Relaxed structures: Rh

In pure Rh, every Rh atom was replaced by Pd or Ir. Each began in the structure of Rh, and the atoms and the lattice relaxed within its symmetry.

Rh (Fm-3m), relaxed in optB88-vdW (CP2K):
{"group": "Fm-3m", "cell": {"a": 3.849}, "sites": [["Rh", "4a", 0, 0, 0]]}

Ir (Fm-3m), relaxed in optB88-vdW (CP2K):
{"group": "Fm-3m", "cell": {"a": 3.873}, "sites": [["Ir", "4a", 0, 0, 0]]}
